Relaxed structures: In4Ga4Se7Te

In In4Ga4Se7Te, one In atom in 8 (site 1 of 4) was replaced by Zn, Cd or Tl. All runs used one cell of 32 atoms, in which the atoms and the lattice relaxed.

In4Ga4Se7Te (P1), relaxed in rVV10:
32
Lattice="-1.3394 -4.0254 6.847 1.3387 -4.0249 -6.8468 16.8545 2.014 -0.1833" pbc="T T T"
Se 15.204 -2.018 -5.281
Se 6.812 -2.005 -4.466
Te 3.575 -4.033 -4.061
Se 11.81 -2.004 -3.621
Ga 7.659 -4.018 -3.152
In 1.787 -2.018 -3.2
In 10.281 -4.017 -2.67
Se 14.514 -4.033 -1.847
Se 14.514 -0.007 -1.848
Se 6.1 -4.018 -1.178
Se 6.101 0.008 -1.178
Se 2.681 -6.047 -0.692
Se 2.681 -2.021 -0.692
Ga 15.39 -2.018 -0.505
Se 11.089 -4.016 -0.068
Se 11.09 0.009 -0.068
In 1.155 -4.033 0.172
In 1.156 -0.007 0.172
In 7.185 -6.03 0.261
In 7.185 -2.005 0.261
Ga 9.797 -6.03 0.809
Ga 9.797 -2.005 0.809
Se 13.865 -2.019 1.566
Se 5.473 -2.006 2.381
Te 2.236 -4.033 2.786
Ga 14.699 -4.029 2.93
Ga 14.699 -0.004 2.93
Se 10.471 -2.004 3.226
In 0.448 -2.018 3.647
Ga 6.32 -4.018 3.695
In 8.942 -4.017 4.177
Ga 14.051 -2.018 6.342

Zn substituting for In (site 1 of 4) in In4Ga4Se7Te (P1), 1 in 8, relaxed in rVV10:
32
Lattice="-1.3235 -3.9995 6.8442 1.3335 -3.9905 -6.837 16.6855 1.9766 -0.1913" pbc="T T T"
Se 15.089 -2.017 -5.278
Se 6.705 -2.012 -4.484
Te 3.485 -3.99 -4.158
Ga 15.86 -3.995 -3.883
Se 11.725 -2.007 -3.639
In 1.772 -5.979 -3.154
Ga 7.557 -4.004 -3.158
In 1.766 -1.997 -3.157
In 10.181 -4 -2.684
Se 14.398 -4.046 -1.803
Se 14.391 0.007 -1.806
Se 5.986 -4.01 -1.203
Se 6.002 -0.014 -1.198
Se 2.606 -6.051 -0.661
Se 2.605 -1.937 -0.664
Ga 15.229 -2.016 -0.507
Ga 15.513 -6.01 -0.423
Se 11.003 -4.005 -0.091
Se 10.991 -0.009 -0.094
In 7.095 -5.996 0.246
In 1.159 -3.992 0.174
In 7.089 -2.017 0.24
Zn 1.281 0.001 0.174
Ga 9.708 -6.001 0.799
Ga 9.701 -2.011 0.793
Se 13.716 -2.021 1.582
Se 5.381 -2.013 2.358
Te 2.227 -3.994 2.786
Ga 14.531 -4.03 2.958
Se 10.384 -2.007 3.201
Ga 6.236 -4.011 3.677
In 8.859 -4.012 4.154

Zn substituting for In (site 1 of 4) in In4Ga4Se7Te (P1), 1 in 8, relaxed in r2SCAN+D3(BJ):
32
Lattice="-1.3042 -3.9005 6.6845 1.3064 -3.8894 -6.6776 16.7434 1.9435 -0.1194" pbc="T T T"
Se 15.167 -1.939 -5.087
Se 6.771 -1.959 -4.36
Te 3.43 -3.883 -4.05
Ga 15.925 -3.874 -3.728
Se 11.696 -1.957 -3.519
In 1.726 -5.825 -3.072
Ga 7.592 -3.902 -3.061
In 1.724 -1.936 -3.074
In 10.166 -3.899 -2.596
Se 14.493 -3.919 -1.693
Se 14.488 0.033 -1.697
Se 6.066 -3.909 -1.148
Se 6.085 -0.012 -1.144
Se 2.539 -5.899 -0.632
Se 2.544 -1.878 -0.635
Ga 15.302 -1.94 -0.418
Ga 15.551 -5.837 -0.346
Se 10.986 -3.906 -0.06
Se 10.978 -0.01 -0.063
In 1.121 -3.885 0.183
Zn 1.215 0.007 0.18
In 7.162 -5.846 0.269
In 7.16 -1.966 0.263
Ga 9.723 -5.85 0.814
Ga 9.72 -1.96 0.808
Se 13.814 -1.945 1.613
Se 5.47 -1.961 2.323
Te 2.204 -3.889 2.734
Ga 14.619 -3.9 2.954
Se 10.38 -1.959 3.162
Ga 6.292 -3.91 3.615
In 8.865 -3.911 4.082

Cd substituting for In (site 1 of 4) in In4Ga4Se7Te (P1), 1 in 8, relaxed in rVV10:
32
Lattice="-1.33 -4.0088 6.8635 1.3341 -3.9949 -6.8545 16.7749 1.9923 -0.1839" pbc="T T T"
Se 15.102 -2.001 -5.265
Se 6.759 -2.009 -4.483
Te 3.593 -3.993 -4.103
Ga 15.953 -3.97 -3.882
Se 11.763 -2.006 -3.645
Ga 7.609 -4.008 -3.157
In 1.789 -5.939 -3.146
In 1.786 -2.04 -3.149
In 10.233 -4.005 -2.683
Se 14.421 -3.999 -1.832
Se 14.418 -0.013 -1.837
Se 6.046 -4.012 -1.193
Se 6.05 -0.011 -1.193
Se 2.714 -5.981 -0.686
Se 2.718 -2.02 -0.69
Ga 15.394 -6.004 -0.462
Ga 15.326 -2.003 -0.507
Se 11.044 -4.01 -0.083
Se 11.042 -0.007 -0.086
In 1.183 -3.997 0.158
Cd 1.177 0.002 0.151
In 7.137 -6.006 0.257
In 7.137 -2.014 0.253
Ga 9.75 -6.011 0.809
Ga 9.75 -2.01 0.805
Se 13.831 -2.008 1.603
Se 5.427 -2.015 2.376
Te 2.19 -4.001 2.799
Ga 14.621 -4.034 2.979
Se 10.433 -2.012 3.217
Ga 6.277 -4.015 3.7
In 8.901 -4.015 4.176

Cd substituting for In (site 1 of 4) in In4Ga4Se7Te (P1), 1 in 8, relaxed in r2SCAN+D3(BJ):
32
Lattice="-1.3067 -3.9121 6.6579 1.302 -3.903 -6.6535 16.9109 1.964 -0.0835" pbc="T T T"
Se 15.241 -1.935 -5.024
Se 6.857 -1.949 -4.319
Te 3.543 -3.902 -3.946
Ga 16.082 -3.859 -3.681
Se 11.776 -1.953 -3.476
In 1.73 -5.81 -3.058
In 1.731 -1.988 -3.059
Ga 7.681 -3.904 -3.032
In 10.254 -3.904 -2.567
Se 14.577 -3.886 -1.693
Se 14.577 0.006 -1.696
Se 6.167 -3.905 -1.113
Se 6.17 0.002 -1.114
Se 2.669 -5.851 -0.642
Se 2.676 -1.967 -0.645
Ga 15.508 -5.847 -0.365
Ga 15.473 -1.938 -0.406
Se 11.072 -3.907 -0.032
Se 11.076 0.001 -0.033
In 1.142 -3.905 0.143
Cd 1.108 -0.001 0.148
In 7.25 -5.856 0.289
In 7.253 -1.953 0.287
Ga 9.81 -5.86 0.831
Ga 9.812 -1.952 0.83
Se 14.009 -1.94 1.641
Se 5.552 -1.955 2.336
Te 2.165 -3.907 2.732
Ga 14.778 -3.92 2.976
Se 10.475 -1.956 3.181
Ga 6.378 -3.907 3.623
In 8.951 -3.909 4.09

Tl substituting for In (site 1 of 4) in In4Ga4Se7Te (P1), 1 in 8, relaxed in rVV10:
32
Lattice="-1.3402 -4.0319 6.8552 1.3391 -4.0325 -6.8557 16.8512 2.0183 -0.1855" pbc="T T T"
Se 15.18 -2.025 -5.261
Se 6.817 -2.004 -4.467
Te 3.612 -4.043 -4.089
Se 11.802 -2.004 -3.629
In 1.84 -6.034 -3.178
Ga 7.657 -4.022 -3.153
In 1.84 -2.049 -3.177
In 10.28 -4.021 -2.673
Se 14.501 -4.009 -1.878
Se 14.501 -0.043 -1.877
Se 6.095 -4.02 -1.181
Se 6.101 0.011 -1.178
Se 2.706 -6.074 -0.681
Se 2.707 -2.016 -0.68
Ga 15.437 -2.024 -0.49
Se 11.086 -4.02 -0.068
Se 11.086 0.013 -0.067
In 1.219 -4.044 0.152
Tl 0.97 -0.011 0.162
In 7.177 -6.034 0.258
In 7.178 -2.007 0.26
Ga 9.789 -6.036 0.807
Ga 9.792 -2.005 0.808
Se 13.89 -2.024 1.569
Se 5.476 -2.006 2.388
Te 2.236 -4.043 2.788
Ga 14.746 -4.03 2.931
Ga 14.747 -0.014 2.93
Se 10.467 -2.003 3.227
Ga 6.319 -4.02 3.703
In 8.941 -4.019 4.183
Ga 13.853 -2.025 6.302

Tl substituting for In (site 1 of 4) in In4Ga4Se7Te (P1), 1 in 8, relaxed in r2SCAN+D3(BJ):
32
Lattice="-1.3031 -3.9198 6.6646 1.301 -3.9213 -6.666 17.0915 1.9647 -0.0408" pbc="T T T"
Se 15.422 -1.972 -4.997
Se 6.952 -1.941 -4.273
Te 3.557 -3.938 -3.975
Se 11.868 -1.942 -3.437
In 1.789 -1.994 -3.115
Ga 7.778 -3.903 -2.989
In 10.35 -3.903 -2.522
Se 14.774 -3.907 -1.7
Se 14.775 -0.039 -1.7
Se 6.256 -3.9 -1.069
Se 6.26 0.019 -1.068
Se 2.64 -5.918 -0.672
Se 2.641 -1.961 -0.67
Ga 15.69 -1.973 -0.349
Se 11.172 -3.902 0.017
Se 11.173 0.019 0.018
In 1.175 -3.939 0.144
Tl 0.946 -0.018 0.163
In 7.342 -5.86 0.331
In 7.345 -1.941 0.333
Ga 9.901 -5.861 0.872
Ga 9.904 -1.941 0.874
Se 14.165 -1.971 1.648
Se 5.648 -1.942 2.391
Te 2.229 -3.937 2.708
Ga 15.023 -3.925 2.97
Ga 15.023 -0.017 2.971
Se 10.572 -1.941 3.23
In 0.486 -1.958 3.55
Ga 6.478 -3.901 3.677
In 9.049 -3.9 4.144
Ga 14.183 -1.973 6.263
